Computed properties of ScInN2 (Pmmn)

The starting structure is that of ScN (Fm-3m), with 1/2 of the Sc replaced by In in one ordered arrangement.

LDA: plane-wave DFT (VASP), gave the structure
G0W0@PBE: many-body GW (VASP), at the LDA geometry
PET-OMAD-S: machine-learned potential, relaxed for itself

Computing times, on virtual CPUs of a shared server
Method | k-points | One run
LDA (VASP) | 8×6×4 | not given
r2SCAN+rVV10 (VASP) | 8×6×4 | not given
PBE0 (PySCF) | 4×3×2 | 2.4 h on 1 CPU
G0W0@PBE (VASP) | 4×3×2 | not given
PET-OMAD-S | n/a | under 1 s on 1 CPU
One run is the wall time to compute the 8-atom cell from scratch, at fixed geometry with those k-points, plus any analysis of its bands, orbitals and charges, which differs between methods.

The G0W0@PBE k-mesh misses a band edge, which was reached by a step of 0.09 eV along the LDA bands.

The crystal is orthorhombic (Pmmn). Its primitive cell in POSCAR format:
ScInN2
1.0
3.2212 0 0
0 4.534 0
0 0 6.3547
N Sc In
4 2 2
Direct
0 0.5 0.1075
0 0.5 0.6275
0.5 0 0.8925
0.5 0 0.3725
0 0 0.1249
0.5 0.5 0.8751
0 0 0.6313
0.5 0.5 0.3687

Sc has 6 N at 2.19 to 2.27 Å; In has 6 N at 2.27 to 2.31 Å.

At 0 K, LDA finds no imaginary vibration at the zone centre.

Property | Method and value
Band gap (eV) | LDA gives 1.68, G0W0@PBE gives 2.81
Formation energy (eV/atom) | LDA gives −1.137, PET-OMAD-S gives −0.935
Volume per atom (Å³) | LDA gives 11.60, PET-OMAD-S gives 11.85
Mean static permittivity | LDA gives 40.0
Bulk modulus (GPa) | LDA gives 208, PET-OMAD-S gives 177
Harmonic-mean electron mass (m_e) | LDA gives 0.661

In LDA the gap is indirect; the valence edge is mainly N p; the conduction edge is mainly Sc d. Local-orbital PBE in the program CP2K disagrees on the harmonic-mean electron mass, giving 0.229 m_e. The hybrid PBE0 in the program PySCF disagrees on the band gap, giving 3.64 eV.